Ti6Mn5Al (Immm)

The starting structure is a calculated one from the Alexandria database (agm006131889).

Method
Structure relaxed by PBEsol in the program Quantum ESPRESSO. Also run on that structure: MS-PBEl (VASP). Relaxed separately: the machine-learned potential SevenNet-0.

Computing times, on virtual CPUs of a shared Intel Xeon server
Method | k-points | One run
PBEsol (Quantum ESPRESSO) | 8×8×8 | 4.1 min on 16 CPUs
r2SCAN (VASP) | 8×8×8 | not given
MS-PBEl (VASP) | 8×8×8 | not given
SevenNet-0 | n/a | under 1 s on 1 CPU
One run is the wall time to compute the 12-atom cell from scratch, at fixed geometry with those k-points, plus any analysis of its bands, orbitals and charges, which differs between methods.

The properties listed below are for a state with no moment on Mn. The formation energy's elemental references include antiferromagnetic fcc Mn. MS-PBEl is a meta-GGA “made simple”, meant for molecules on metals. The density of states is a broadened average over interpolated bands, and can be 20% or more from the value at the Fermi level itself.

Structure
The crystal is orthorhombic (Immm). Its primitive cell in extended XYZ format, in Å:
12
Lattice="-4.1795 0 0 0 5.9886 0 2.0898 -2.9943 -6.2975" pbc="T T T"
Al -2.09 2.994 0
Ti 0 1.389 0
Ti 0 4.599 0
Ti -2.09 4.537 -2.169
Ti 0 -1.543 -4.129
Ti -2.09 1.452 -2.169
Ti 0 1.543 -4.129
Mn -2.09 0 0
Mn -2.09 2.994 -4.186
Mn 0 0 -2.112
Mn 0 2.994 -2.027
Mn -2.09 0 -4.271

Properties
Formation energy (eV/atom): PBEsol gives −0.303, SevenNet-0 gives −0.367
Volume per atom (Å³): PBEsol gives 13.14, SevenNet-0 gives 13.74
Bulk modulus (GPa): SevenNet-0 gives 162
Density of states within 0.4 eV of E_F (states/eV per atom): PBEsol gives 1.04, MS-PBEl gives 0.94

It has no band gap in PBEsol, and the states at the Fermi level are mainly Mn d and Ti d.

Stability
At 0 K, SevenNet-0 finds no imaginary vibration in a supercell of 48 atoms.